Relaxed structures: In2Ga2SeTe3

One point defect at a time was put into In2Ga2SeTe3: Se vacancy; Ga-on-In antisite (site 2 of 2). The perfect cell has 32 atoms. Its lattice was held, and the atoms relaxed.

In2Ga2SeTe3 (P3m1), relaxed in rev-vdW-DF2 (VASP):
{"group": "P3m1", "cell": {"a": 4.151, "c": 17.103}, "sites": [["Ga", "1a", 0, 0, 0.1603], ["Ga", "1c", "2/3", "1/3", 0.8358], ["In", "1a", 0, 0, 0.3143], ["In", "1c", "2/3", "1/3", 0.6825], ["Se", "1c", "2/3", "1/3", 0.1013], ["Te", "1a", 0, 0, 0.5946], ["Te", "1a", 0, 0, 0.9094], ["Te", "1c", "2/3", "1/3", 0.4018]]}

A neutral Se vacancy in In2Ga2SeTe3 (P3m1), 32-atom cell, relaxed in rev-vdW-DF2 (VASP):
31
Lattice="8.3015 0 0 -4.1508 7.1893 0 0 0 17.1028" pbc="T T T"
Te 2.082 1.193 1.545
Te 6.256 1.186 1.514
Te 0.024 4.771 1.514
Te 4.15 4.792 1.54
Ga 0.003 2.393 2.807
Ga 4.183 2.384 2.78
Ga -2.05 5.967 2.78
Ga 2.074 5.99 2.803
In 0.017 2.385 5.426
In 4.187 2.376 5.405
In -2.041 5.967 5.405
In 2.083 5.985 5.429
Te 2.104 1.18 6.9
Te 6.25 1.191 6.939
Te 0.017 4.774 6.939
Te 4.177 4.777 6.9
Te 4.212 2.404 10.153
Te -2.052 5.932 10.153
Te 2.107 5.971 10.185
Te 0.4 2.164 10.529
In 6.321 1.226 11.603
In 0.022 4.695 11.603
In 4.179 4.775 11.693
In 2.64 0.871 12.048
Ga 5.383 0.976 14.042
Ga -0.23 5.632 14.042
Ga 4.096 4.823 14.343
Ga 1.857 1.323 14.726
Se 1.934 6.072 15.337
Se 4.194 2.518 15.513
Se -2.16 5.891 15.513

A neutral Ga-on-In antisite (site 2 of 2) in In2Ga2SeTe3 (P3m1), 32-atom cell, relaxed in rev-vdW-DF2 (VASP):
{"group": "P3m1", "cell": {"a": 8.302, "c": 17.103}, "sites": [["Ga", "1a", 0, 0, 0.1751], ["Ga", "1a", 0, 0, 0.3205], ["Ga", "1c", "2/3", "1/3", 0.839], ["Ga", "3d", 0.1667, 0.3333, 0.8394], ["Ga", "3d", 0.5016, 0.0031, 0.164], ["In", "1c", "2/3", "1/3", 0.6846], ["In", "3d", 0.1666, 0.3333, 0.6853], ["In", "3d", 0.5031, 0.0061, 0.3168], ["Se", "1a", 0, 0, 0.8984], ["Se", "3d", 0.0002, 0.5001, 0.8984], ["Te", "1a", 0, 0, 0.5978], ["Te", "1c", "2/3", "1/3", 0.0883], ["Te", "1c", "2/3", "1/3", 0.4088], ["Te", "3d", 0.0008, 0.5004, 0.5975], ["Te", "3d", 0.1609, 0.3218, 0.3995], ["Te", "3d", 0.1637, 0.3275, 0.0949]]}
